Relaxed structures: Ga3AlSe3S

In Ga3AlSe3S, one Al atom in 6 was replaced by Si or Ge. All runs used one cell of 48 atoms, in which the atoms and the lattice relaxed.

Ga3AlSe3S (P63mc), relaxed in r2SCAN+D3(BJ):
{"group": "P6_3mc", "cell": {"a": 3.707, "c": 32.014}, "sites": [["Al", "2a", 0, 0, 0.0366], ["Ga", "2a", 0, 0, 0.459], ["Ga", "2b", "1/3", "2/3", 0.214], ["Ga", "2b", "1/3", "2/3", 0.29], ["S", "2a", 0, 0, 0.3214], ["Se", "2a", 0, 0, 0.1772], ["Se", "2b", "1/3", "2/3", 0.0724], ["Se", "2b", "1/3", "2/3", 0.922]]}

Ga3AlSe3S (P63mc), relaxed in rVV10:
{"group": "P6_3mc", "cell": {"a": 3.788, "c": 31.924}, "sites": [["Al", "2a", 0, 0, 0.037], ["Ga", "2a", 0, 0, 0.4583], ["Ga", "2b", "1/3", "2/3", 0.2135], ["Ga", "2b", "1/3", "2/3", 0.2912], ["S", "2a", 0, 0, 0.3232], ["Se", "2a", 0, 0, 0.1757], ["Se", "2b", "1/3", "2/3", 0.0734], ["Se", "2b", "1/3", "2/3", 0.9203]]}

Si substituting for Al in Ga3AlSe3S (P63mc), 1 in 6, relaxed in r2SCAN+D3(BJ):
{"group": "P31m", "cell": {"a": 6.413, "c": 31.872}, "sites": [["Al", "1a", 0, 0, 0.4635], ["Al", "2b", "1/3", "2/3", 0.4635], ["Al", "2b", "1/3", "2/3", 0.9632], ["Ga", "1a", 0, 0, 0.0402], ["Ga", "1a", 0, 0, 0.5414], ["Ga", "2b", "1/3", "2/3", 0.0396], ["Ga", "2b", "1/3", "2/3", 0.5414], ["Ga", "3c", 0, 0.3335, 0.2089], ["Ga", "3c", 0, 0.3336, 0.2853], ["Ga", "3c", 0, 0.6661, 0.7875], ["Ga", "3c", 0, 0.6663, 0.7112], ["S", "1a", 0, 0, 0.1774], ["S", "1a", 0, 0, 0.6798], ["S", "2b", "1/3", "2/3", 0.1772], ["S", "2b", "1/3", "2/3", 0.6796], ["Se", "1a", 0, 0, 0.3222], ["Se", "1a", 0, 0, 0.8243], ["Se", "2b", "1/3", "2/3", 0.3223], ["Se", "2b", "1/3", "2/3", 0.8248], ["Se", "3c", 0, 0.3333, 0.5787], ["Se", "3c", 0, 0.3333, 0.4274], ["Se", "3c", 0, 0.6688, 0.0769], ["Se", "3c", 0, 0.6753, 0.9273], ["Si", "1a", 0, 0, 0.9634]]}

Si substituting for Al in Ga3AlSe3S (P63mc), 1 in 6, relaxed in rVV10:
{"group": "P31m", "cell": {"a": 6.574, "c": 31.781}, "sites": [["Al", "1a", 0, 0, 0.4631], ["Al", "2b", "1/3", "2/3", 0.4631], ["Al", "2b", "1/3", "2/3", 0.9627], ["Ga", "1a", 0, 0, 0.0416], ["Ga", "1a", 0, 0, 0.5421], ["Ga", "2b", "1/3", "2/3", 0.0411], ["Ga", "2b", "1/3", "2/3", 0.5422], ["Ga", "3c", 0, 0.3336, 0.2081], ["Ga", "3c", 0, 0.3337, 0.2862], ["Ga", "3c", 0, 0.6663, 0.7876], ["Ga", "3c", 0, 0.6665, 0.7095], ["S", "1a", 0, 0, 0.1761], ["S", "1a", 0, 0, 0.6776], ["S", "2b", "1/3", "2/3", 0.1759], ["S", "2b", "1/3", "2/3", 0.6775], ["Se", "1a", 0, 0, 0.3238], ["Se", "1a", 0, 0, 0.8254], ["Se", "2b", "1/3", "2/3", 0.324], ["Se", "2b", "1/3", "2/3", 0.8257], ["Se", "3c", 0, 0.3333, 0.4266], ["Se", "3c", 0, 0.3333, 0.5802], ["Se", "3c", 0, 0.6644, 0.926], ["Se", "3c", 0, 0.6667, 0.0792], ["Si", "1a", 0, 0, 0.9609]]}

Ge substituting for Al in Ga3AlSe3S (P63mc), 1 in 6, spin-polarized, relaxed in r2SCAN+D3(BJ):
{"group": "P31m", "cell": {"a": 6.438, "c": 31.93}, "sites": [["Al", "1a", 0, 0, 0.4635], ["Al", "2b", "1/3", "2/3", 0.4635], ["Al", "2b", "1/3", "2/3", 0.963], ["Ga", "1a", 0, 0, 0.0435], ["Ga", "1a", 0, 0, 0.5412], ["Ga", "2b", "1/3", "2/3", 0.0404], ["Ga", "2b", "1/3", "2/3", 0.5412], ["Ga", "3c", 0, 0.3335, 0.2098], ["Ga", "3c", 0, 0.3335, 0.286], ["Ga", "3c", 0, 0.6669, 0.7102], ["Ga", "3c", 0, 0.667, 0.7865], ["Ge", "1a", 0, 0, 0.9621], ["S", "1a", 0, 0, 0.1785], ["S", "1a", 0, 0, 0.6788], ["S", "2b", "1/3", "2/3", 0.1784], ["S", "2b", "1/3", "2/3", 0.6789], ["Se", "1a", 0, 0, 0.3227], ["Se", "1a", 0, 0, 0.8234], ["Se", "2b", "1/3", "2/3", 0.3228], ["Se", "2b", "1/3", "2/3", 0.8232], ["Se", "3c", 0, 0.3333, 0.4276], ["Se", "3c", 0, 0.3333, 0.5782], ["Se", "3c", 0, 0.6515, 0.9262], ["Se", "3c", 0, 0.6631, 0.0784]]}

Ge substituting for Al in Ga3AlSe3S (P63mc), 1 in 6, spin-polarized, relaxed in rVV10:
{"group": "P31m", "cell": {"a": 6.583, "c": 31.862}, "sites": [["Al", "1a", 0, 0, 0.463], ["Al", "2b", "1/3", "2/3", 0.463], ["Al", "2b", "1/3", "2/3", 0.9621], ["Ga", "1a", 0, 0, 0.0462], ["Ga", "1a", 0, 0, 0.5419], ["Ga", "2b", "1/3", "2/3", 0.0409], ["Ga", "2b", "1/3", "2/3", 0.5419], ["Ga", "3c", 0, 0.3334, 0.2867], ["Ga", "3c", 0, 0.3335, 0.2088], ["Ga", "3c", 0, 0.6669, 0.7087], ["Ga", "3c", 0, 0.667, 0.7866], ["Ge", "1a", 0, 0, 0.9625], ["S", "1a", 0, 0, 0.1769], ["S", "1a", 0, 0, 0.6768], ["S", "2b", "1/3", "2/3", 0.1768], ["S", "2b", "1/3", "2/3", 0.677], ["Se", "1a", 0, 0, 0.3243], ["Se", "1a", 0, 0, 0.8245], ["Se", "2b", "1/3", "2/3", 0.3243], ["Se", "2b", "1/3", "2/3", 0.8243], ["Se", "3c", 0, 0.3333, 0.4267], ["Se", "3c", 0, 0.3333, 0.5798], ["Se", "3c", 0, 0.6516, 0.9247], ["Se", "3c", 0, 0.6591, 0.0805]]}
